Trigonal Na2Tl2Fe2O7 from first principles

The starting structure is that of Tl4V2O7 (P-3m1), with V replaced by Fe, and the Tl on one of its sites replaced by Na.

VASP relaxed the atoms and the lattice in PBE+U, with PBE PAW potentials (O, Na_pv, Fe_pv, Tl_d), a 520 eV cutoff, Gaussian smearing of 0.05 eV, U = 5.3 eV on Fe d and 5×5×3 k-points along the computed cell's own vectors. r2SCAN was run once at that geometry, with no U, from the same starting spins. The spins are collinear and spin–orbit coupling is left out, so no moment has an orbital part. An atom's moment is the part within a sphere round it, so the atoms' moments needn't add up to the cell's. In a test, such moments on V to Ni lay typically 0.2 to 0.4 μB from measured ordered moments. In a test, a search of spin orders like the one below ended with antiparallel spins for three in four known antiferromagnets, and with parallel ones for seven in eight ferromagnets.

Computing times, on virtual CPUs of a shared Intel Xeon server
Method | k-points | Work | Runs | Total CPU time
PBE+U (VASP) | 5×5×3 | 1 cell of 13 atoms, relaxed | 9 | 3.3 h
r2SCAN (VASP) | 5×5×3 | 1 cell of 13 atoms, fixed geometry | 1 | 12 min
A total includes any relaxation, mostly from another method's geometry, and further runs for band edges, spin states, other properties or references, whose cells and meshes can differ.

A machine-learned potential finds that the relaxed structure, once disturbed, distorts and gains about 265 meV per atom or more. In a metal, r2SCAN tends to overstate moments. The PBE+U formation energy is against the pure elements, each relaxed by the same method but with no U on Fe. It includes the fitted corrections of Wang et al. (2021) that the Materials Project uses: −0.687 eV for each O and −2.256 eV for each Fe. In a test on known compounds, such values lay typically 0.05 eV per atom from measured enthalpies, and over 0.18 in one case of ten. It doesn't show whether the crystal is stable against other compounds.

The crystal is trigonal, P-3m1 (No. 164), with a = 5.747 Å, c = 7.589 Å. These and the sites are of the conventional cell, and the computed one has 13 atoms.

Element | Site | Position | Spin moment in PBE+U (μB) | Spin moment in r2SCAN (μB)
O | 6i | 0.3310, 0.1655, 0.1872 | −0.08 | 0.08
O | 1b | 0, 0, 1/2 | −0.04 | 0.03
Na | 2d | 1/3, 2/3, 0.0495 | 0.01 | 0.00
Fe | 2c | 0, 0, 0.2555 | 3.22 | 2.52
Tl | 2d | 2/3, 1/3, 0.4206 | −0.02 | 0.02

Net spin moment of the 13-atom cell: PBE+U gives 6.00 μB, r2SCAN gives 6.00 μB
Formation energy: PBE+U gives −1.166 eV/atom
Volume: PBE+U gives 16.70 Å³ per atom

In PBE+U the state given has parallel spins, and no gap or one of under 0.1 eV. Its spins started with sizes of 5 μB on Fe. The crystal was first relaxed from a start with parallel spins, and two other patterns of signs were then tried at that geometry. The first state is the one given. The nearest other had antiparallel spins that cancel, and lay 10 meV per atom of Fe above it. An order that wasn't tried may lie lower. The relaxation kept the symmetry of the atoms and their starting spins. Any distortions of under 0.02 Å were then averaged out. r2SCAN reached another spin state than PBE+U did.